Relaxed structures: In4PAs3

Biaxial strain was applied to In4PAs3 in the (001) plane. Positive strain is tensile. The atoms and the rest of the lattice relaxed, so that the only stress is the imposed one.

In4PAs3 (Pmm2), -2.4% biaxial strain in the (001) plane, relaxed in PBEsol (VASP):
{"group": "Pmm2", "cell": {"a": 4.168, "b": 8.348, "c": 6.187}, "sites": [["As", "1a", 0, 0, 0.7506], ["As", "2h", 0.5, 0.2541, 0.2503], ["In", "1c", 0.5, 0, 0.4955], ["In", "1d", 0.5, 0.5, 0.5122], ["In", "2g", 0, 0.2562, 0.9957], ["P", "1b", 0, 0.5, 0.7498]]}

In4PAs3 (Pmm2), -1.2% biaxial strain in the (001) plane, relaxed in PBEsol (VASP):
{"group": "Pmm2", "cell": {"a": 4.219, "b": 8.451, "c": 6.108}, "sites": [["As", "1a", 0, 0, 0.7508], ["As", "2h", 0.5, 0.2539, 0.2502], ["In", "1c", 0.5, 0, 0.4957], ["In", "1d", 0.5, 0.5, 0.512], ["In", "2g", 0, 0.2563, 0.9957], ["P", "1b", 0, 0.5, 0.7496]]}

In4PAs3 (Pmm2), +1.2% biaxial strain in the (001) plane, relaxed in PBEsol (VASP):
{"group": "Pmm2", "cell": {"a": 4.322, "b": 8.656, "c": 5.941}, "sites": [["As", "1a", 0, 0, 0.751], ["As", "2h", 0.5, 0.2535, 0.2501], ["In", "1c", 0.5, 0, 0.4962], ["In", "1d", 0.5, 0.5, 0.5118], ["In", "2g", 0, 0.2563, 0.9956], ["P", "1b", 0, 0.5, 0.7494]]}

In4PAs3 (Pmm2), +2.4% biaxial strain in the (001) plane, relaxed in PBEsol (VASP):
{"group": "Pmm2", "cell": {"a": 4.373, "b": 8.759, "c": 5.857}, "sites": [["As", "1a", 0, 0, 0.7511], ["As", "2h", 0.5, 0.2533, 0.2501], ["In", "1c", 0.5, 0, 0.4964], ["In", "1d", 0.5, 0.5, 0.5117], ["In", "2g", 0, 0.2564, 0.9956], ["P", "1b", 0, 0.5, 0.7492]]}

In4PAs3 (Pmm2), +2.4% biaxial strain in the (001) plane, other dimensions held, relaxed in PBEsol (VASP):
{"group": "Pmm2", "cell": {"a": 4.373, "b": 8.759, "c": 6.027}, "sites": [["As", "1a", 0, 0, 0.7506], ["As", "2h", 0.5, 0.2534, 0.2501], ["In", "1c", 0.5, 0, 0.4963], ["In", "1d", 0.5, 0.5, 0.5117], ["In", "2g", 0, 0.2563, 0.9957], ["P", "1b", 0, 0.5, 0.7497]]}
